Trigonal MgIn2H8 from first principles

MgIn2H8 was derived from MgB2F8 (P-3m1; itself made from MgAl2H8 by substitution) by replacing F by H, then replacing B by In.

How was it computed?
Structure relaxed by rev-vdW-DF2 in the program VASP. Also run on that structure: G0W0@PBE (VASP) and r2SCAN+rVV10 (VASP).

Computing times, on virtual CPUs of a shared server
Method | k-points | One run
rev-vdW-DF2 (VASP) | 5×5×4 | not given
r2SCAN+rVV10 (VASP) | 5×5×4 | not given
PBE0@PBE (GPAW) | 3×3×2 | 43 s on 2 CPUs
G0W0@PBE (VASP) | 3×3×2 | not given
One run is the wall time to compute the 11-atom cell from scratch, at fixed geometry with those k-points, plus any analysis of its bands, orbitals and charges, which differs between methods.

The G0W0@PBE gap is rough, as its k-mesh is coarse. In rev-vdW-DF2, the valence edge lies off the points of symmetry and was only roughly located, which at times puts the hole mass 10% or more off.

Where are the atoms?
data_MgIn2H8
_symmetry_space_group_name_H-M 'P-3m1'
_symmetry_Int_Tables_number 164
_cell_length_a 5.529
_cell_length_b 5.529
_cell_length_c 6.113
_cell_angle_alpha 90
_cell_angle_beta 90
_cell_angle_gamma 120
loop_
_atom_site_label
_atom_site_fract_x
_atom_site_fract_y
_atom_site_fract_z
In1 0.6667 0.3333 0.3024
H1 0.3231 0.1615 0.1867
H2 0.3333 0.6667 0.4126
Mg1 0 0 0

What does the calculation predict?
Property | rev-vdW-DF2 | G0W0@PBE | r2SCAN+rVV10
Band gap (eV) | 2.98 | 5.12 | 3.50
Formation energy (eV/atom) | 0.143 | n/a | n/a
Volume per atom (Å³) | 14.71 | n/a | n/a
Harmonic-mean electron mass (m_e) | 0.590 | n/a | 0.580
Harmonic-mean hole mass (m_e) | 1.15 | n/a | 1.14

In rev-vdW-DF2 the gap is indirect; the valence edge is mainly H s and In p; the conduction edge is mainly In s and Mg s. LDA in the program GPAW disagrees on the volume per atom, giving 13.42 Å³.

What is known of its stability?
At 0 K, rev-vdW-DF2 finds it unstable, with imaginary vibration at the zone centre (down to 48i cm⁻¹). In rev-vdW-DF2 it is unstable against its elements.